Monoclinic Y2GaInN4 from first principles

This crystal was built from Y2ScInN4 (Cm; itself made from ScN by substitution) by replacing Sc by Ga.

Method
The geometry is from PBE (VASP, 520 eV cutoff) under symmetry constraints. Single-point runs followed with the hybrid HSE06 (VASP). Values from the machine-learned potential PET-OMAD-S+D3(BJ) follow a separate relaxation.

Computing times, on virtual CPUs of a shared server
Method | k-points | One run
PBE (VASP) | 8×8×4 | 4 min on 1 CPU
r2SCAN (VASP) | 8×8×4 | 6.9 min on 2 CPUs
HSE06 (VASP) | 4×4×3 | 8.6 min on 16 CPUs
PET-OMAD-S+D3(BJ) | n/a | under 1 s on 1 CPU
One run is the wall time to compute the 8-atom cell from scratch, at fixed geometry with those k-points, plus any analysis of its bands, orbitals and charges, which differs between methods.

A machine-learned potential finds that this structure, once disturbed, distorts and gains at least 49 meV per atom. The HSE06 k-mesh misses a band edge, which was reached by a step of 0.08 eV along the PBE bands. In PBE, the valence edge lies off the points of symmetry and was only roughly located, which at times puts the hole mass 10% or more off.

Structure
The crystal is monoclinic (Cm). Its primitive cell in POSCAR format:
Y2GaInN4
1.0
5.5149 -1.6496 0.2027
5.5149 1.6496 0.2027
-0.7945 0 5.9042
N Ga Y In
4 1 2 1
Direct
0.1108 0.1108 0.3467
0.6379 0.6379 0.8516
0.8723 0.8723 0.6259
0.3641 0.3641 0.0943
0.2564 0.2564 0.8012
0.9988 0.9988 0.9858
0.7517 0.7517 0.2825
0.5079 0.5079 0.5119

In has 5 N at 2.28 to 2.37 Å; Ga has 5 N at 2.02 to 2.39 Å.

Properties
Band gap (eV): PBE gives 0.82, HSE06 gives 1.75
Formation energy (eV/atom): PBE gives −0.723, PET-OMAD-S+D3(BJ) gives −0.990
Volume per atom (Å³): PBE gives 13.49, PET-OMAD-S+D3(BJ) gives 12.58
Harmonic-mean electron mass (m_e): PBE gives 0.141
Harmonic-mean hole mass (m_e): PBE gives 0.59

In PBE the gap is indirect; the valence edge is mainly N p.

Stability
At 0 K, PET-OMAD-S+D3(BJ) finds it unstable, with imaginary vibration at the zone centre (down to 150i cm⁻¹).